Computed properties of Sn2Ge6S3Se5 (Pm)

The starting structure is that of GeSe (Pnma), with 1/4 of the Ge replaced by Sn and 3/8 of the Se replaced by S in one ordered arrangement.

Structure relaxed by rev-vdW-DF2 in the program VASP. Also run on that structure: the hybrid HSE06@PBE (GPAW) and rSCAN (GPAW).

Computing times, on virtual CPUs of a shared server
Method | k-points | One run
rev-vdW-DF2 (VASP) | 3×6×2 | not given
rSCAN (GPAW) | 3×6×2 | 3.9 min on 8 CPUs
HSE06@PBE (GPAW) | 2×4×1 | 69 s on 4 CPUs
One run is the wall time to compute the 16-atom cell from scratch, at fixed geometry with those k-points, plus any analysis of its bands, orbitals and charges, which differs between methods.

The HSE06@PBE k-mesh misses a band edge, which was reached by a step of 0.26 eV along the rev-vdW-DF2 bands. The formation energy's elemental references include the S8 molecule.

The crystal is monoclinic (Pm). Its primitive cell in fractional coordinates:
a, b, c = 8.656, 3.916, 11.176 Å; α, β, γ = 90°, 90.07°, 90°
S 0.2495 0.5 0.8487
S 0.4988 0.5 0.3443
S 0.4783 0 0.6495
Ge 0.0574 0.5 0.1268
Ge 0.4327 0 0.8662
Ge 0.3152 0 0.3641
Ge 0.2021 0.5 0.6347
Ge 0.5525 0.5 0.1284
Ge 0.9435 0 0.8807
Se 0.2589 0 0.1359
Se 0.0007 0 0.6533
Se 0.7437 0.5 0.8638
Se 0.7524 0 0.1421
Se 0.0268 0.5 0.356
Sn 0.8038 0 0.3849
Sn 0.6835 0.5 0.6208

Band gap (eV): rev-vdW-DF2 gives 0.76, HSE06@PBE gives 1.24, rSCAN gives 0.93
Formation energy (eV/atom): rev-vdW-DF2 gives −0.345
Volume per atom (Å³): rev-vdW-DF2 gives 23.68
Harmonic-mean electron mass (m_e): rev-vdW-DF2 gives 0.259, rSCAN gives 0.275
Harmonic-mean hole mass (m_e): rev-vdW-DF2 gives 0.35, rSCAN gives 0.34

In rev-vdW-DF2 the gap is indirect; the conduction edge is mainly Ge p. Local-orbital LDA in the program CP2K disagrees on the volume per atom, giving 21.86 Å³.